VSn2TaTe2Se6 (Pm)

This crystal was modelled from VSn2TaSe8 (P2/m; itself made from SnSe2 by substitution) by replacing 25% of the Se by Te in an ordered pattern.

Structure relaxed by r2SCAN+D3(BJ) in the program VASP. Also run on that structure: the hybrid HSE06+D3(BJ) (VASP). Relaxed separately: rev-vdW-DF2 (VASP).

Computing times, on virtual CPUs of a shared AMD EPYC server
Method | k-points | One run
r2SCAN+D3(BJ) (VASP) | 4×8×3 | not given
rev-vdW-DF2 (VASP) | 4×8×3 | not given
v2-sregTM (VASP) | 4×8×3 | not given
HSE06+D3(BJ) (VASP) | 3×5×2 | not given
PBEsol+DMFT (w2dynamics) | 10×6×4 | 16 min on 16 CPUs
One run is the wall time to compute the 12-atom cell from scratch, at fixed geometry with those k-points, plus any analysis of its bands, orbitals and charges, which differs between methods. DMFT's k-points and times are for primitive cells, which can have fewer atoms, and one run covers its bands and all the iterations of its loop.

r2SCAN+D3(BJ) tends to overstate a metal's moments. The density of states is a broadened average over interpolated bands, and can be 20% or more from the value at the Fermi level itself. The spins were started parallel, and another order may lie lower.

Method | Formation energy (eV/atom) | Spin moment per atom (μB) | Volume per atom (Å³) | Density of states within 0.4 eV of E_F (states/eV per atom)
r2SCAN+D3(BJ) | −0.512 | 0.10 | 26.15 | 0.43
HSE06+D3(BJ) | n/a | 0.18 | n/a | n/a
rev-vdW-DF2 | −0.424 | 0.04 | 26.06 | 0.50

It has no band gap in r2SCAN+D3(BJ). Dynamical mean-field theory (PBEsol+DMFT in w2dynamics; U = 4.9 eV and J = 0.64 eV on V d; a static U of 3 eV on Se p and 2 eV on Te p) describes the paramagnet at 600 K. Such results depend on U and J, and some true Mott insulators stay metals. The paramagnet is a metal whose quasiparticles are damped, so its mass enhancement is rough. It has a mass enhancement of 1.9 and unscreened d moments of up to 1.6 μB.

Its r2SCAN+D3(BJ) energy of mixing from VSn2TaSe8 and VSn2TaTe8 in the P2/m structure is +6 meV/atom.

The crystal is monoclinic (Pm). Its primitive cell in POSCAR format:
VSn2TaTe2Se6
1.0
6.8862 0 0.1982
0 3.6149 0
0.3314 0 12.6164
V Te Se Sn Ta
1 2 6 2 1
Direct
0.9907 0 0.0114
0.8129 0.5 0.3558
0.3077 0 0.8641
0.154 0.5 0.1142
0.8541 0.5 0.8897
0.1798 0.5 0.6269
0.3579 0 0.3806
0.6767 0 0.1282
0.651 0 0.6192
0.012 0 0.4969
0.5148 0.5 0.004
0.4883 0.5 0.5088